Relaxed structures from a DFT study of Rh on Zn's site in ZnInGaO4 (R3m)

They can include metastable forms and reference structures, such as a clean host or a free molecule. Learned potentials proposed many of the starting structures, and made any amorphous part.

A periodic cell (Ga25In25O100RhZn24, charge +2, atomic moments summing to 0.9 μB), relaxed in r2SCAN:
175
Lattice="-8.2766 -4.7785 8.5883 0 9.557 8.5883 -8.2766 4.7785 -8.5883" pbc="T T T"
Rh -8.33 4.815 -8.409
O -8.307 4.799 -6.332
Ga -9.97 3.774 -5.994
Ga -6.604 3.807 -5.991
Ga -8.257 6.751 -5.995
O -9.884 3.839 -4.104
O -6.672 3.849 -4.103
O -8.269 6.638 -4.105
In -13.235 1.911 -3.055
In -8.275 10.503 -3.056
In -9.925 1.897 -3.016
In -6.625 1.9 -3.01
In -3.313 1.911 -3.046
In -11.582 4.779 -3.014
In -4.961 4.783 -3.01
In -9.932 7.638 -3.015
In -6.608 7.644 -3.016
In -8.276 4.776 -2.928
O -8.275 2.849 -1.952
O -11.577 2.866 -1.979
O -4.971 2.867 -1.978
O -9.938 5.736 -1.95
O -6.607 5.738 -1.952
O -8.273 8.59 -1.979
Zn -13.182 0.035 -0.028
Zn -8.268 2.85 0.023
Zn -11.554 2.876 -0.004
Zn -4.963 2.863 -0.002
Zn -14.785 2.956 -0.048
Zn -9.932 5.731 0.026
Zn -6.606 5.728 0.023
Zn -8.27 8.561 -0.004
Zn -9.95 11.323 -0.048
Zn -6.624 11.382 -0.032
O -3.278 1.891 0.545
O -13.232 1.913 0.554
O -9.93 1.894 0.561
O -6.604 1.894 0.557
O -11.595 4.777 0.56
O -8.27 4.771 0.554
O -4.944 4.769 0.557
O -9.937 7.648 0.561
O -6.608 7.646 0.561
O -8.275 10.492 0.556
O -3.288 -0.028 2.441
O -1.625 2.862 2.445
Ga -11.583 -0.965 2.531
Ga -8.278 -0.961 2.53
Ga -4.973 -0.972 2.527
O -13.268 -0.016 2.46
O -9.937 -0.009 2.511
O -6.617 -0.011 2.511
Ga -13.233 1.913 2.531
Ga -9.927 1.905 2.53
Ga -6.612 1.904 2.526
Ga -3.297 1.902 2.523
O -14.89 2.878 2.493
O -11.585 2.861 2.506
O -8.269 2.858 2.501
O -4.945 2.853 2.495
Ga -14.891 4.8 2.533
Ga -11.585 4.776 2.532
Ga -8.271 4.773 2.53
Ga -4.957 4.772 2.526
Ga -1.647 4.793 2.527
O -13.237 5.737 2.519
O -9.928 5.73 2.502
O -6.612 5.728 2.501
O -3.302 5.734 2.512
Ga -13.245 7.646 2.535
Ga -9.93 7.641 2.532
Ga -6.615 7.641 2.531
Ga -3.307 7.648 2.53
O -11.588 8.593 2.519
O -8.272 8.597 2.507
O -4.962 8.606 2.511
Ga -11.602 10.494 2.534
Ga -8.275 10.499 2.532
Ga -4.956 10.509 2.532
O -9.938 11.454 2.495
O -6.621 11.49 2.464
O -11.607 -0.949 4.478
O -8.278 -0.949 4.482
O -4.938 -0.947 4.47
O -13.252 1.895 4.472
O -9.931 1.914 4.476
O -6.609 1.914 4.471
O -3.281 1.891 4.46
O -1.651 4.749 4.47
O -14.896 4.766 4.482
O -11.584 4.771 4.478
O -8.274 4.775 4.476
O -4.963 4.764 4.471
O -13.242 7.644 4.49
O -9.927 7.643 4.479
O -6.624 7.64 4.477
O -3.317 7.642 4.483
O -11.578 10.514 4.483
O -8.269 10.523 4.474
O -4.982 10.522 4.479
In -9.93 0.012 5.543
In -6.616 0.013 5.533
In -8.27 2.868 5.547
In -4.963 2.863 5.545
In -13.232 5.728 5.546
In -9.928 5.729 5.549
In -6.62 5.725 5.547
In -3.321 5.721 5.533
In -11.579 8.592 5.548
In -4.976 8.59 5.544
In -8.278 -2.844 5.561
In -11.581 2.869 5.552
In -14.888 8.594 5.565
In -8.277 8.591 5.553
In -1.677 8.589 5.562
O -9.936 -1.906 6.614
O -6.603 -1.901 6.597
O -11.581 0.959 6.616
O -8.27 0.956 6.607
O -4.96 0.957 6.611
O -13.237 3.823 6.617
O -9.927 3.82 6.613
O -6.616 3.818 6.61
O -3.31 3.815 6.611
O -14.903 6.688 6.614
O -11.586 6.686 6.613
O -8.274 6.682 6.614
O -4.964 6.68 6.608
O -1.656 6.667 6.598
O -9.931 9.547 6.618
O -6.622 9.545 6.617
O -13.247 9.558 6.617
O -3.317 9.554 6.617
Zn -9.97 -1.848 8.563
Zn -11.582 0.973 8.584
Zn -8.267 0.992 8.569
Zn -4.953 0.979 8.582
Zn -13.23 3.82 8.586
Zn -9.926 3.827 8.578
Zn -6.626 3.825 8.574
Zn -3.325 3.798 8.582
Zn -11.568 6.675 8.575
Zn -8.279 6.679 8.579
Zn -4.992 6.661 8.57
Zn -9.927 9.542 8.587
Zn -6.633 9.539 8.586
Zn -3.377 9.554 8.566
O -8.189 -2.819 9.088
O -9.912 0.02 9.147
O -13.239 5.747 9.149
O -1.636 8.497 9.089
O -14.974 8.628 9.091
O -11.602 8.588 9.149
O -4.969 8.572 9.146
O -6.62 0.031 9.152
O -11.579 2.875 9.154
O -8.276 2.881 9.16
O -4.978 2.873 9.157
O -9.929 5.731 9.159
O -6.633 5.725 9.16
O -3.335 5.716 9.152
O -8.28 8.587 9.153
O -8.27 0.973 11.127
Ga -8.276 2.881 11.126
O -9.93 3.824 11.12
O -6.621 3.822 11.126
Ga -9.924 5.728 11.126
Ga -6.633 5.725 11.126
O -11.577 6.682 11.12
O -8.277 6.686 11.12
O -4.978 6.674 11.127
O -8.28 2.899 13.105
O -9.912 5.721 13.102
O -6.65 5.719 13.105
O -8.304 4.797 15.353

A periodic cell (Ga9In9O36RhZn8, charge +2, net moment 1 μB), relaxed in HSE06:
63
Lattice="-4.966 -8.6013 0 4.966 -8.6013 0 -1.6553 -4.7785 8.5883" pbc="T T T"
Rh -0.061 -17.161 0.192
O 0.077 -15.265 0.5
O 3.342 -9.638 0.5
O -3.418 -9.505 0.504
O 1.683 -6.706 0.544
O -1.667 -12.398 0.557
O 1.642 -12.414 0.567
O -0.027 -9.561 0.556
O -1.632 -6.686 0.566
O 0.008 -3.851 0.567
O -0.036 -17.178 2.243
O -1.626 -14.333 2.445
O 1.671 -8.629 2.441
O 1.662 -14.333 2.49
Ga -1.654 -12.412 2.526
Ga 1.656 -12.424 2.547
O 0.008 -11.473 2.528
O 3.313 -11.475 2.493
O -3.319 -11.441 2.478
Ga -0.009 -9.565 2.525
O -1.685 -8.609 2.473
Ga -1.642 -6.683 2.541
Ga 1.673 -6.7 2.518
O 0.019 -5.747 2.517
Ga 0.001 -3.84 2.542
Ga 0.014 -15.226 2.594
Ga -3.301 -9.564 2.599
Ga 3.266 -9.601 2.593
O -1.618 -18.141 4.476
O -3.291 -15.303 4.456
O 0.004 -15.33 4.476
O -4.995 -12.436 4.502
O -1.673 -12.433 4.465
O 1.688 -12.443 4.509
O -3.365 -9.526 4.475
O -0.001 -9.537 4.462
O -1.661 -6.66 4.5
In -1.667 -14.337 5.543
In -3.315 -11.473 5.542
In -0.005 -11.466 5.519
In -1.654 -8.595 5.54
In 1.651 -8.589 5.541
In 0.012 -5.742 5.544
In -0.01 -17.195 5.618
In 1.647 -14.341 5.578
In 3.312 -11.457 5.577
O -1.67 -16.238 6.603
O -3.327 -13.383 6.599
O -0.012 -13.384 6.591
O -4.958 -10.515 6.604
O -1.662 -10.508 6.577
O 1.652 -10.498 6.588
O -3.303 -7.649 6.604
O -0.006 -7.631 6.598
O -1.682 -4.761 6.782
Zn 1.612 -10.457 8.549
Zn -0.023 -7.707 8.549
Zn -1.66 -16.245 8.572
Zn -0.065 -13.373 8.552
Zn -3.273 -13.335 8.551
Zn -4.862 -10.457 8.557
Zn -1.63 -10.531 8.558
Zn -3.303 -7.764 8.557

A periodic cell (Ga9In9O36RhZn8, charge +1, net moment 2 μB), relaxed in HSE06:
63
Lattice="-4.966 -8.6013 0 4.966 -8.6013 0 -1.6553 -4.7785 8.5883" pbc="T T T"
Rh 0.003 -17.203 0.163
O -0.007 -15.203 0.543
O -3.231 -9.604 0.549
O 3.231 -9.596 0.544
O 1.651 -6.688 0.547
O -1.657 -12.419 0.565
O 1.645 -12.419 0.562
O -0.006 -9.559 0.565
O -1.655 -6.691 0.565
O 0.001 -3.824 0.565
O 0.004 -17.204 2.223
Ga -0.001 -15.239 2.543
O -1.66 -14.333 2.509
O 1.659 -14.331 2.506
Ga -1.653 -12.423 2.527
Ga 1.656 -12.425 2.536
O -3.316 -11.478 2.532
O 0.007 -11.472 2.525
O 3.309 -11.474 2.506
Ga -3.264 -9.584 2.547
Ga 0 -9.559 2.527
Ga 3.265 -9.582 2.543
O -1.65 -8.591 2.533
O 1.651 -8.598 2.51
Ga -1.651 -6.681 2.54
Ga 1.65 -6.687 2.523
O 0 -5.734 2.513
Ga -0.005 -3.831 2.54
O -1.613 -18.138 4.451
O -3.313 -15.29 4.472
O 0.004 -15.338 4.451
O -4.996 -12.437 4.502
O -1.655 -12.425 4.473
O 1.681 -12.439 4.503
O 0 -9.557 4.473
O -3.355 -9.532 4.454
O -1.66 -6.657 4.502
In -1.663 -14.34 5.521
In -3.316 -11.469 5.526
In -0.005 -11.465 5.529
In -1.658 -8.596 5.526
In 1.655 -8.592 5.521
In -0.005 -17.199 5.596
In 1.649 -14.341 5.565
In 3.313 -11.46 5.565
In 0.008 -5.739 5.568
O -1.666 -16.24 6.596
O -3.308 -13.372 6.589
O -0.011 -13.386 6.578
O -4.963 -10.513 6.6
O -1.672 -10.502 6.581
O 1.656 -10.498 6.577
O -0.005 -7.651 6.59
O -3.308 -7.646 6.6
O -1.657 -4.778 6.734
Zn -3.266 -13.355 8.549
Zn -0.052 -13.36 8.547
Zn 1.611 -10.478 8.547
Zn 0 -7.698 8.549
Zn -1.661 -16.244 8.575
Zn -4.927 -10.484 8.568
Zn -1.663 -10.509 8.563
Zn -3.316 -7.695 8.569

A periodic cell (Ga9In9O36RhZn8, net moment 1 μB), relaxed in HSE06:
63
Lattice="-4.966 -8.6013 0 4.966 -8.6013 0 -1.6553 -4.7785 8.5883" pbc="T T T"
Rh 4.786 -8.495 0.166
O -1.665 -12.411 0.55
O -0.017 -9.557 0.549
O 1.696 -6.714 0.534
O 0.11 -15.056 0.554
O 1.662 -12.428 0.559
O 3.165 -9.771 0.555
O -3.234 -9.603 0.566
O -1.618 -6.687 0.556
O 0.015 -3.859 0.557
O -0.077 -17.157 2.237
Ga 0.023 -15.212 2.509
O -1.658 -14.325 2.503
Ga -1.659 -12.415 2.505
Ga 1.665 -12.429 2.521
O -3.324 -11.483 2.538
O 0.007 -11.472 2.493
Ga -3.303 -9.562 2.474
Ga -0.009 -9.558 2.505
Ga 3.255 -9.616 2.508
O -1.65 -8.582 2.538
O 1.646 -8.604 2.502
Ga -1.627 -6.681 2.533
Ga 1.672 -6.699 2.521
O 0.03 -5.751 2.497
Ga 0.006 -3.852 2.533
O 1.705 -14.325 2.568
O 3.327 -11.516 2.57
O -1.637 -18.147 4.438
O 0 -15.312 4.438
O -3.366 -9.525 4.399
O -3.314 -15.289 4.477
O -4.981 -12.458 4.499
O -1.652 -12.421 4.459
O 1.638 -12.415 4.486
O -0.001 -9.562 4.459
O -1.634 -6.659 4.498
In -0.014 -17.194 5.537
In -1.667 -14.336 5.52
In 1.65 -14.328 5.541
In -3.317 -11.466 5.483
In -0.006 -11.465 5.537
In 3.302 -11.467 5.54
In -1.661 -8.596 5.483
In 1.65 -8.589 5.52
In -0.017 -5.725 5.617
O -1.658 -16.245 6.589
O -3.308 -13.363 6.588
O -0.023 -13.388 6.577
O -4.947 -10.501 6.551
O -1.679 -10.498 6.561
O 1.651 -10.486 6.576
O -3.311 -7.666 6.551
O -0.013 -7.655 6.588
O -1.727 -4.736 6.668
Zn -4.858 -10.475 8.513
Zn -3.29 -7.76 8.513
Zn -3.291 -19.089 8.553
Zn -1.65 -16.251 8.577
Zn -3.315 -13.368 8.559
Zn -0.01 -13.412 8.554
Zn -1.613 -10.538 8.551
Zn -0.014 -7.65 8.559

A periodic cell (Ga9In9O36RhZn8, charge +2, net moment 1 μB), relaxed in DD-RSH-CAM:
63
Lattice="-4.966 -8.6013 0 4.966 -8.6013 0 -1.6553 -4.7785 8.5883" pbc="T T T"
Rh -0.062 -17.161 0.202
O 0.078 -15.275 0.509
O 3.351 -9.633 0.51
O -3.43 -9.496 0.514
O -1.668 -12.398 0.566
O 1.645 -12.416 0.575
O -0.028 -9.56 0.565
O -1.632 -6.685 0.575
O 1.681 -6.705 0.553
O 0.007 -3.85 0.577
O -0.034 -17.179 2.242
O -1.624 -14.333 2.447
O 1.672 -8.631 2.442
O 1.659 -14.333 2.492
Ga -1.653 -12.412 2.527
Ga 1.657 -12.424 2.548
O 0.008 -11.474 2.527
O 3.312 -11.472 2.494
O -3.32 -11.439 2.478
Ga -0.009 -9.566 2.526
O -1.687 -8.61 2.474
Ga -1.644 -6.682 2.543
Ga 1.673 -6.7 2.519
O 0.018 -5.746 2.518
Ga -0.001 -3.839 2.544
Ga 0.014 -15.228 2.595
Ga -3.301 -9.564 2.604
Ga 3.267 -9.6 2.595
O -1.619 -18.142 4.473
O -3.29 -15.304 4.454
O 0.004 -15.33 4.473
O -4.996 -12.437 4.503
O -1.673 -12.433 4.462
O 1.69 -12.444 4.51
O -3.364 -9.527 4.474
O -0.002 -9.537 4.46
O -1.66 -6.658 4.501
In -1.666 -14.338 5.536
In -3.315 -11.473 5.537
In -0.005 -11.466 5.513
In -1.654 -8.595 5.536
In 1.652 -8.59 5.534
In 0.015 -5.743 5.538
In -0.01 -17.195 5.609
In 1.646 -14.343 5.574
In 3.312 -11.456 5.574
O -1.668 -16.239 6.591
O -3.326 -13.383 6.588
O -0.012 -13.385 6.579
O -4.958 -10.514 6.593
O -1.662 -10.508 6.566
O 1.652 -10.497 6.577
O -3.304 -7.65 6.593
O -0.005 -7.631 6.587
O -1.682 -4.762 6.797
Zn -1.66 -16.246 8.575
Zn -0.066 -13.371 8.554
Zn -3.272 -13.332 8.553
Zn -4.865 -10.46 8.559
Zn -1.631 -10.529 8.563
Zn 1.612 -10.457 8.552
Zn -3.302 -7.759 8.559
Zn -0.025 -7.708 8.55

A periodic cell (Ga9In9O36RhZn8, charge +1, net moment 2 μB), relaxed in DD-RSH-CAM:
63
Lattice="-4.966 -8.6013 0 4.966 -8.6013 0 -1.6553 -4.7785 8.5883" pbc="T T T"
Rh 0 -17.201 0.164
O -0.006 -15.206 0.554
O -1.657 -12.419 0.575
O 1.647 -12.42 0.573
O -3.236 -9.6 0.56
O -0.006 -9.559 0.575
O 3.234 -9.595 0.555
O -1.655 -6.691 0.574
O 1.651 -6.688 0.556
O 0 -3.823 0.574
O 0.004 -17.204 2.218
Ga -0.001 -15.238 2.542
O -1.659 -14.333 2.509
O 1.659 -14.331 2.507
Ga -1.653 -12.423 2.53
Ga 1.657 -12.425 2.54
O -3.316 -11.478 2.533
O 0.008 -11.473 2.526
O 3.309 -11.474 2.508
Ga -3.263 -9.584 2.547
Ga 0 -9.559 2.53
Ga 3.264 -9.583 2.543
O -1.65 -8.591 2.533
O 1.651 -8.599 2.509
Ga -1.651 -6.681 2.543
Ga 1.651 -6.687 2.525
O 0.001 -5.734 2.514
Ga -0.006 -3.831 2.543
O -1.614 -18.138 4.447
O 0.002 -15.338 4.446
O -3.311 -15.291 4.47
O -4.997 -12.438 4.504
O -1.656 -12.425 4.473
O 1.684 -12.441 4.505
O 0 -9.556 4.473
O -3.354 -9.533 4.451
O -1.659 -6.656 4.504
In -1.663 -14.34 5.515
In -3.316 -11.468 5.522
In -0.006 -11.465 5.523
In -1.658 -8.597 5.522
In 1.655 -8.591 5.515
In -0.005 -17.199 5.585
In 1.646 -14.344 5.559
In 3.313 -11.457 5.559
In 0.011 -5.74 5.561
O -1.664 -16.241 6.584
O -3.309 -13.372 6.58
O -0.011 -13.387 6.567
O -4.964 -10.511 6.588
O -1.672 -10.502 6.571
O 1.657 -10.498 6.566
O -3.31 -7.647 6.589
O -0.005 -7.65 6.58
O -1.657 -4.778 6.739
Zn -1.66 -16.245 8.579
Zn -3.268 -13.357 8.554
Zn -0.05 -13.363 8.551
Zn -4.929 -10.483 8.572
Zn -1.663 -10.509 8.568
Zn 1.615 -10.478 8.551
Zn -3.318 -7.693 8.572
Zn 0.001 -7.695 8.554

A periodic cell (Ga9In9O36RhZn8, net moment 1 μB), relaxed in DD-RSH-CAM:
63
Lattice="-4.966 -8.6013 0 4.966 -8.6013 0 -1.6553 -4.7785 8.5883" pbc="T T T"
Rh -0.136 -17.105 0.158
O 1.688 -6.712 0.543
O 0.08 -15.053 0.569
O -1.663 -12.409 0.564
O 1.665 -12.428 0.568
O 3.166 -9.746 0.569
O -3.211 -9.629 0.59
O -0.017 -9.559 0.563
O -1.632 -6.687 0.563
O 0.006 -3.855 0.564
O -0.061 -17.159 2.238
Ga 0.016 -15.214 2.512
O -1.662 -14.325 2.506
Ga -1.659 -12.418 2.512
Ga 1.666 -12.429 2.524
O -3.325 -11.492 2.541
O 0.007 -11.472 2.497
Ga -3.29 -9.572 2.482
Ga -0.007 -9.557 2.511
Ga 3.26 -9.608 2.507
O -1.645 -8.58 2.538
O 1.646 -8.602 2.504
Ga -1.634 -6.681 2.533
Ga 1.667 -6.698 2.524
O 0.023 -5.75 2.496
Ga 0.002 -3.85 2.534
O 1.698 -14.325 2.562
O 3.325 -11.51 2.565
O -1.635 -18.146 4.434
O 0.001 -15.311 4.437
O -3.361 -9.529 4.402
O -3.309 -15.292 4.475
O -4.979 -12.455 4.496
O -1.653 -12.422 4.462
O 1.641 -12.416 4.484
O -0.002 -9.561 4.46
O -1.638 -6.663 4.495
In -0.011 -17.194 5.529
In -1.665 -14.338 5.516
In 1.652 -14.327 5.536
In -3.317 -11.468 5.484
In -0.005 -11.466 5.527
In 3.303 -11.466 5.531
In -1.659 -8.596 5.483
In 1.652 -8.59 5.513
In -0.013 -5.728 5.595
O -4.95 -10.5 6.542
O -3.311 -7.664 6.543
O -1.656 -16.246 6.579
O -3.311 -13.37 6.578
O -0.021 -13.389 6.567
O -1.676 -10.5 6.551
O 1.653 -10.487 6.564
O -0.009 -7.652 6.576
O -1.712 -4.738 6.648
Zn -4.883 -10.477 8.519
Zn -3.297 -7.734 8.52
Zn -3.305 -19.076 8.553
Zn -1.649 -16.252 8.583
Zn -3.314 -13.374 8.564
Zn -0.019 -13.412 8.557
Zn -1.627 -10.536 8.558
Zn -0.012 -7.66 8.562

A periodic cell (Ga9In9O36RhZn8, charge +3), relaxed in HSE06:
63
Lattice="-4.966 -8.6013 0 4.966 -8.6013 0 -1.6553 -4.7785 8.5883" pbc="T T T"
Zn -3.199 -5.679 0.01
Zn -1.644 -2.985 0.011
Rh 0.01 -17.202 0.202
O -0.011 -15.404 0.463
O -3.393 -9.504 0.476
O 3.407 -9.482 0.462
O -1.651 -12.411 0.574
O 1.639 -12.411 0.581
O -0.006 -9.561 0.574
O -1.632 -6.693 0.583
O 1.65 -6.683 0.567
O 0.018 -3.835 0.583
O 0.01 -17.203 2.265
O -1.606 -14.351 2.433
O 1.622 -14.353 2.429
O 3.313 -11.422 2.428
O 1.697 -8.629 2.433
Ga -1.642 -12.419 2.543
O -3.307 -11.427 2.474
Ga 0.007 -9.564 2.544
O -1.684 -8.617 2.474
Ga 1.668 -6.692 2.531
O 0.007 -5.733 2.547
Ga 1.655 -12.419 2.556
O 0.013 -11.471 2.555
Ga -1.649 -6.686 2.557
Ga 0.004 -3.822 2.557
Ga 0.003 -15.255 2.669
Ga -3.272 -9.574 2.682
Ga 3.284 -9.57 2.669
O -1.599 -18.135 4.522
O -3.277 -15.306 4.456
O 0.012 -15.346 4.522
O 1.722 -12.458 4.506
O -5.003 -12.412 4.508
O -1.677 -12.442 4.471
O -3.361 -9.523 4.537
O 0.009 -9.522 4.472
O -1.68 -6.655 4.509
In -0.003 -11.462 5.499
In 0.027 -5.744 5.512
In -1.665 -14.337 5.559
In 1.648 -14.341 5.605
In -3.312 -11.474 5.574
In 3.317 -11.452 5.605
In -1.647 -8.589 5.575
In 1.657 -8.585 5.56
In -0.003 -17.197 5.692
O -1.675 -16.23 6.625
O -3.328 -13.386 6.603
O -0.004 -13.368 6.592
O -1.651 -10.51 6.588
O 1.648 -10.508 6.593
O 0.001 -7.618 6.603
O -4.966 -10.53 6.656
O -3.291 -7.628 6.656
O -1.647 -4.779 6.82
Zn -3.215 -13.322 8.543
Zn -0.108 -13.314 8.54
Zn 1.548 -10.446 8.54
Zn 0.001 -7.75 8.544
Zn -1.659 -16.241 8.584
Zn -1.651 -10.511 8.563

A periodic cell (Ga9In9O36RhZn8, charge +2, atomic moments summing to 0.9 μB), relaxed in HSE06:
63
Lattice="-4.966 -8.6013 0 4.966 -8.6013 0 -1.6553 -4.7785 8.5883" pbc="T T T"
Rh -0.063 -17.16 0.188
O 0.076 -15.263 0.501
O 3.339 -9.639 0.501
O -3.415 -9.506 0.505
O 1.685 -6.707 0.546
O -1.666 -12.397 0.56
O 1.641 -12.414 0.57
O -0.028 -9.562 0.559
O -1.631 -6.687 0.568
O 0.009 -3.851 0.569
O -0.037 -17.177 2.242
O -1.626 -14.333 2.446
O 1.67 -8.63 2.442
O 1.662 -14.333 2.492
Ga -1.654 -12.412 2.528
Ga 1.656 -12.424 2.548
O 0.008 -11.473 2.532
O 3.313 -11.475 2.494
O -3.32 -11.44 2.48
Ga -0.009 -9.565 2.527
O -1.686 -8.609 2.475
Ga -1.642 -6.683 2.542
Ga 1.673 -6.7 2.52
O 0.019 -5.747 2.519
Ga 0.001 -3.84 2.543
Ga 0.014 -15.226 2.594
Ga -3.302 -9.564 2.599
Ga 3.266 -9.601 2.594
O -1.618 -18.14 4.475
O -3.29 -15.304 4.455
O 0.003 -15.331 4.476
O -4.995 -12.435 4.5
O -1.673 -12.434 4.465
O 1.688 -12.444 4.508
O -3.366 -9.525 4.475
O -0.001 -9.536 4.462
O -1.662 -6.66 4.499
In -1.667 -14.338 5.541
In -3.315 -11.472 5.54
In -0.005 -11.466 5.518
In -1.655 -8.595 5.539
In 1.651 -8.589 5.54
In 0.011 -5.741 5.542
In -0.011 -17.195 5.618
In 1.646 -14.341 5.576
In 3.312 -11.457 5.575
O -1.67 -16.238 6.602
O -3.328 -13.382 6.597
O -0.012 -13.384 6.589
O -4.959 -10.516 6.602
O -1.662 -10.508 6.575
O 1.652 -10.498 6.586
O -3.303 -7.648 6.603
O -0.006 -7.63 6.596
O -1.682 -4.761 6.779
Zn 1.613 -10.456 8.549
Zn -0.022 -7.706 8.548
Zn -1.659 -16.246 8.571
Zn -0.066 -13.374 8.552
Zn -3.274 -13.337 8.551
Zn -4.861 -10.458 8.556
Zn -1.628 -10.532 8.557
Zn -3.303 -7.765 8.557

A periodic cell (Ga9In9O36RhZn8, charge +1, atomic moments summing to 1.9 μB), relaxed in HSE06:
63
Lattice="-4.966 -8.6013 0 4.966 -8.6013 0 -1.6553 -4.7785 8.5883" pbc="T T T"
Rh 0.003 -17.203 0.163
O -0.008 -15.203 0.543
O -3.232 -9.604 0.549
O 3.232 -9.595 0.544
O 1.65 -6.688 0.549
O -1.656 -12.418 0.567
O 1.645 -12.419 0.565
O -0.006 -9.56 0.567
O -1.655 -6.692 0.567
O 0.001 -3.824 0.567
O 0.004 -17.204 2.225
Ga -0.001 -15.238 2.545
O -1.66 -14.333 2.51
O 1.659 -14.331 2.507
Ga -1.653 -12.423 2.528
Ga 1.656 -12.425 2.538
O -3.316 -11.478 2.534
O 0.008 -11.473 2.527
O 3.309 -11.474 2.507
Ga -3.264 -9.584 2.548
Ga 0.001 -9.559 2.528
Ga 3.265 -9.582 2.545
O -1.65 -8.591 2.534
O 1.651 -8.598 2.51
Ga -1.651 -6.681 2.541
Ga 1.65 -6.687 2.524
O 0 -5.734 2.515
Ga -0.005 -3.831 2.542
O -1.612 -18.138 4.451
O -3.313 -15.29 4.471
O 0.004 -15.34 4.451
O -4.996 -12.437 4.502
O -1.655 -12.425 4.473
O 1.682 -12.44 4.502
O 0.001 -9.557 4.473
O -3.356 -9.531 4.454
O -1.659 -6.656 4.502
In -1.663 -14.34 5.518
In -3.315 -11.468 5.524
In -0.005 -11.465 5.528
In -1.658 -8.597 5.524
In 1.656 -8.592 5.519
In -0.005 -17.199 5.596
In 1.649 -14.341 5.565
In 3.313 -11.461 5.565
In 0.008 -5.738 5.568
O -1.666 -16.24 6.595
O -3.308 -13.371 6.587
O -0.011 -13.387 6.575
O -4.963 -10.514 6.599
O -1.671 -10.502 6.579
O 1.656 -10.498 6.575
O -0.005 -7.651 6.587
O -3.307 -7.647 6.599
O -1.657 -4.777 6.733
Zn -3.266 -13.355 8.547
Zn -0.052 -13.36 8.546
Zn 1.61 -10.478 8.545
Zn -0.001 -7.699 8.547
Zn -1.661 -16.244 8.574
Zn -4.926 -10.484 8.568
Zn -1.664 -10.509 8.562
Zn -3.316 -7.695 8.568

A periodic cell (Ga9In9O36RhZn8, atomic moments summing to 0.9 μB), relaxed in HSE06:
63
Lattice="-4.966 -8.6013 0 4.966 -8.6013 0 -1.6553 -4.7785 8.5883" pbc="T T T"
Rh 4.781 -8.492 0.166
O 1.697 -6.714 0.536
O 0.112 -15.057 0.555
O -1.665 -12.409 0.551
O 1.661 -12.428 0.562
O 3.168 -9.773 0.555
O -3.241 -9.6 0.565
O -0.018 -9.556 0.551
O -1.616 -6.687 0.558
O 0.016 -3.861 0.559
O -0.079 -17.155 2.24
Ga 0.023 -15.21 2.51
O -1.657 -14.325 2.504
Ga -1.659 -12.415 2.506
Ga 1.665 -12.429 2.523
O -3.325 -11.483 2.54
O 0.007 -11.472 2.495
Ga -3.305 -9.561 2.474
Ga -0.01 -9.558 2.506
Ga 3.254 -9.617 2.509
O -1.651 -8.582 2.539
O 1.646 -8.604 2.503
Ga -1.627 -6.68 2.534
Ga 1.673 -6.699 2.523
O 0.03 -5.752 2.498
Ga 0.006 -3.853 2.535
O 1.706 -14.325 2.57
O 3.327 -11.518 2.571
O -1.637 -18.147 4.437
O 0 -15.312 4.438
O -3.368 -9.524 4.397
O -3.315 -15.288 4.478
O -4.982 -12.459 4.499
O -1.65 -12.421 4.458
O 1.639 -12.415 4.486
O -0.001 -9.563 4.458
O -1.634 -6.658 4.498
In -0.015 -17.193 5.536
In -1.668 -14.336 5.519
In 1.65 -14.329 5.541
In -3.317 -11.465 5.479
In -0.005 -11.465 5.537
In 3.302 -11.466 5.54
In -1.661 -8.597 5.479
In 1.65 -8.59 5.518
In -0.018 -5.725 5.618
O -4.947 -10.501 6.548
O -3.31 -7.667 6.549
O -1.658 -16.244 6.587
O -3.308 -13.361 6.586
O -0.024 -13.389 6.576
O -1.679 -10.498 6.557
O 1.652 -10.486 6.575
O -0.014 -7.658 6.586
O -1.727 -4.736 6.672
Zn -4.854 -10.474 8.511
Zn -1.611 -10.54 8.548
Zn -3.289 -7.764 8.511
Zn -3.289 -19.09 8.552
Zn -1.65 -16.25 8.576
Zn -3.317 -13.368 8.558
Zn -0.008 -13.412 8.554
Zn -0.015 -7.649 8.558

A periodic cell (Ga9In9O36RhZn8, charge -1), relaxed in HSE06:
63
Lattice="-4.966 -8.6013 0 4.966 -8.6013 0 -1.6553 -4.7785 8.5883" pbc="T T T"
Rh 4.55 -8.361 0.174
O -1.641 -12.482 0.534
O 0.057 -9.541 0.534
O 0.186 -15.032 0.579
O 1.674 -12.437 0.558
O 3.18 -9.851 0.578
O -3.097 -9.682 0.59
O -1.604 -6.689 0.564
O 1.621 -6.67 0.572
O 0.024 -3.87 0.564
O -0.09 -17.15 2.257
Ga -3.301 -9.562 2.428
Ga 0.031 -15.223 2.496
O -1.657 -14.337 2.529
Ga -1.66 -12.432 2.481
Ga 1.663 -12.428 2.516
O 0.001 -11.468 2.471
Ga 3.267 -9.618 2.495
Ga 0.005 -9.548 2.481
O 1.657 -8.598 2.528
Ga -1.625 -6.673 2.542
Ga 1.662 -6.693 2.53
O 0.015 -5.743 2.54
Ga 0.001 -3.857 2.542
O 1.716 -14.317 2.603
O -3.328 -11.512 2.561
O 3.325 -11.531 2.603
O -1.627 -8.564 2.561
O -1.645 -18.145 4.437
O -0.007 -15.307 4.439
O -1.65 -12.418 4.448
O -0.003 -9.565 4.447
O -3.376 -9.519 4.363
O -3.333 -15.278 4.492
O -4.993 -12.46 4.516
O 1.609 -12.398 4.477
O -1.639 -6.649 4.516
In -3.322 -11.459 5.448
In -1.668 -8.596 5.448
In -0.021 -17.191 5.513
In -1.68 -14.332 5.517
In 1.631 -14.317 5.538
In -0.019 -11.457 5.535
In 3.283 -11.456 5.537
In 1.641 -8.582 5.516
In -0.043 -5.709 5.668
O -4.942 -10.491 6.534
O -1.699 -10.486 6.542
O -3.317 -7.676 6.533
O -1.661 -16.243 6.587
O -0.047 -13.381 6.569
O -3.309 -13.344 6.587
O 1.634 -10.47 6.568
O -0.029 -7.665 6.586
O -1.782 -4.704 6.648
Zn -4.822 -10.48 8.49
Zn -1.632 -10.528 8.532
Zn -3.268 -7.79 8.49
Zn -1.648 -16.251 8.582
Zn -3.275 -13.378 8.566
Zn 0.12 -13.359 8.558
Zn 1.697 -10.627 8.557
Zn 0.015 -7.679 8.565
